Crystal record: Sr2MgNbO6 (C2/m)

This crystal was modelled from Sr2CaNbO6 (C2/m) by replacing Ca by Mg.

Method
We optimised the atoms and lattice with plane-wave r2SCAN in VASP, keeping the symmetry. We then ran the hybrid HSE06 (VASP) on the result. For comparison we relaxed it with PBEsol (Quantum ESPRESSO) and the machine-learned potential MACE-MPA-0.

Computing times, on virtual CPUs of a shared Intel Xeon server
Method | k-points | One run
r2SCAN (VASP) | 7×7×6 | not given
PBEsol (Quantum ESPRESSO) | 7×7×6 | 2.1 min on 8 CPUs
HSE06 (VASP) | 6×6×6 | not given
MACE-MPA-0 | n/a | under 1 s on 1 CPU
One run is the wall time to compute the 10-atom cell from scratch, at fixed geometry with those k-points, plus any analysis of its bands, orbitals and charges, which differs between methods. HSE06 (VASP) takes its exact exchange from every second k-point along each axis.

HSE06 tends to make a metal's bands too wide and its moments too large, so a GGA is often nearer to measurement. The density of states is a broadened average over interpolated bands, and can be 20% or more from the value at the Fermi level itself.

Properties
Property | r2SCAN | HSE06 | PBEsol | MACE-MPA-0
Formation energy (eV/atom) | −2.991 | n/a | −2.782 | −2.797
Volume per atom (Å³) | 12.79 | n/a | 12.65 | 13.26
Bulk modulus (GPa) | n/a | n/a | n/a | 120
Density of states at E_F (states/eV per atom) | 0.60 | 0.37 | 0.77 | n/a

It has no band gap in r2SCAN, and the states at the Fermi level are mainly O p. It has none in HSE06 either.

Stability
At 0 K, MACE-MPA-0 finds it unstable, with imaginary vibration in a supercell of 80 atoms (down to 115i cm⁻¹).

Structure
Monoclinic, C2/m (No. 12), with a = 9.794 Å, b = 5.650 Å, c = 5.666 Å, β = 125.3°
O 4i (0.254, 0, 0.288), 8j (0.483, 0.246, 0.237)
Mg 2a (0, 0, 0)
Sr 4i (0.750, 0, 0.249)
Nb 2d (0, 1/2, 1/2)